Relaxed structures: HfS

In HfS, one S atom in 18 was replaced by P, Se or Br. All runs used one cell of 36 atoms, in which the atoms and the lattice relaxed.

HfS (P-6m2), relaxed in r2SCAN:
{"group": "P-6m2", "cell": {"a": 3.393, "c": 3.435}, "sites": [["Hf", "1b", 0, 0, 0.5], ["S", "1e", "2/3", "1/3", 0]]}

P substituting for S in HfS (P-6m2), 1 in 18, relaxed in r2SCAN:
{"group": "R3m", "cell": {"a": 10.195, "c": 20.625}, "sites": [["Hf", "9b", 0.1107, 0.2214, 0.8894], ["Hf", "9b", 0.1108, 0.2215, 0.0551], ["Hf", "9b", 0.1109, 0.5554, 0.889], ["Hf", "9b", 0.111, 0.5555, 0.0555], ["Hf", "9b", 0.111, 0.222, 0.7221], ["Hf", "9b", 0.1111, 0.2221, 0.5555], ["P", "3a", 0, 0, 0.9723], ["S", "3a", 0, 0, 0.1394], ["S", "3a", 0, 0, 0.3056], ["S", "3a", 0, 0, 0.4721], ["S", "3a", 0, 0, 0.6388], ["S", "3a", 0, 0, 0.8052], ["S", "18c", 0, 0.3332, 0.8056], ["S", "18c", 0.0005, 0.3334, 0.3056]]}

P substituting for S in HfS (P-6m2), 1 in 18, relaxed in PBEsol:
{"group": "R3m", "cell": {"a": 10.09, "c": 20.462}, "sites": [["Hf", "9b", 0.1108, 0.5554, 0.889], ["Hf", "9b", 0.1109, 0.2218, 0.8892], ["Hf", "9b", 0.1109, 0.5555, 0.0555], ["Hf", "9b", 0.111, 0.222, 0.0553], ["Hf", "9b", 0.111, 0.222, 0.7221], ["Hf", "9b", 0.111, 0.2221, 0.5555], ["P", "3a", 0, 0, 0.9723], ["S", "3a", 0, 0, 0.1392], ["S", "3a", 0, 0, 0.3056], ["S", "3a", 0, 0, 0.4721], ["S", "3a", 0, 0, 0.6388], ["S", "3a", 0, 0, 0.8054], ["S", "18c", 0.0002, 0.3334, 0.4722], ["S", "18c", 0.0003, 0.3334, 0.3056]]}

Se substituting for S in HfS (P-6m2), 1 in 18, relaxed in r2SCAN:
{"group": "R3m", "cell": {"a": 10.2, "c": 20.672}, "sites": [["Hf", "9b", 0.107, 0.5535, 0.7234], ["Hf", "9b", 0.1071, 0.5536, 0.5543], ["Hf", "9b", 0.1109, 0.2218, 0.3889], ["Hf", "9b", 0.111, 0.2221, 0.5557], ["Hf", "9b", 0.1111, 0.2221, 0.2222], ["Hf", "9b", 0.1111, 0.2222, 0.7222], ["S", "3a", 0, 0, 0.1387], ["S", "3a", 0, 0, 0.3054], ["S", "3a", 0, 0, 0.4725], ["S", "3a", 0, 0, 0.639], ["S", "3a", 0, 0, 0.8054], ["S", "18c", 0.0003, 0.3329, 0.3056], ["S", "18c", 0.0004, 0.3328, 0.4722], ["Se", "3a", 0, 0, 0.9722]]}

Se substituting for S in HfS (P-6m2), 1 in 18, relaxed in PBEsol:
{"group": "R3m", "cell": {"a": 10.091, "c": 20.523}, "sites": [["Hf", "9b", 0.1069, 0.5534, 0.7234], ["Hf", "9b", 0.107, 0.5535, 0.5543], ["Hf", "9b", 0.1109, 0.2218, 0.3889], ["Hf", "9b", 0.111, 0.2221, 0.5558], ["Hf", "9b", 0.1111, 0.2221, 0.2221], ["Hf", "9b", 0.1111, 0.5556, 0.3889], ["S", "3a", 0, 0, 0.1386], ["S", "3a", 0, 0, 0.3054], ["S", "3a", 0, 0, 0.4726], ["S", "3a", 0, 0, 0.6391], ["S", "3a", 0, 0, 0.8055], ["S", "18c", 0.0002, 0.3329, 0.3055], ["S", "18c", 0.0004, 0.3328, 0.4722], ["Se", "3a", 0, 0, 0.9722]]}

Br substituting for S in HfS (P-6m2), 1 in 18, relaxed in r2SCAN:
{"group": "R3m", "cell": {"a": 10.203, "c": 20.674}, "sites": [["Br", "3a", 0, 0, 0.9721], ["Hf", "9b", 0.1043, 0.5521, 0.7244], ["Hf", "9b", 0.1044, 0.5522, 0.5532], ["Hf", "9b", 0.1108, 0.2215, 0.3889], ["Hf", "9b", 0.1108, 0.5554, 0.3889], ["Hf", "9b", 0.1109, 0.2218, 0.222], ["Hf", "9b", 0.111, 0.5555, 0.2225], ["S", "3a", 0, 0, 0.1381], ["S", "3a", 0, 0, 0.3054], ["S", "3a", 0, 0, 0.4728], ["S", "3a", 0, 0, 0.6392], ["S", "3a", 0, 0, 0.8057], ["S", "18c", 0.0005, 0.3324, 0.4722], ["S", "18c", 0.0009, 0.3338, 0.9722]]}

Br substituting for S in HfS (P-6m2), 1 in 18, relaxed in PBEsol:
{"group": "R3m", "cell": {"a": 10.095, "c": 20.511}, "sites": [["Br", "3a", 0, 0, 0.9721], ["Hf", "9b", 0.1046, 0.5523, 0.7242], ["Hf", "9b", 0.1047, 0.5523, 0.5534], ["Hf", "9b", 0.1107, 0.2214, 0.3889], ["Hf", "9b", 0.1108, 0.5554, 0.3889], ["Hf", "9b", 0.1109, 0.2218, 0.222], ["Hf", "9b", 0.1109, 0.5555, 0.2226], ["S", "3a", 0, 0, 0.1381], ["S", "3a", 0, 0, 0.3053], ["S", "3a", 0, 0, 0.4728], ["S", "3a", 0, 0, 0.6392], ["S", "3a", 0, 0, 0.8057], ["S", "18c", 0.0005, 0.3324, 0.4722], ["S", "18c", 0.0009, 0.334, 0.9722]]}
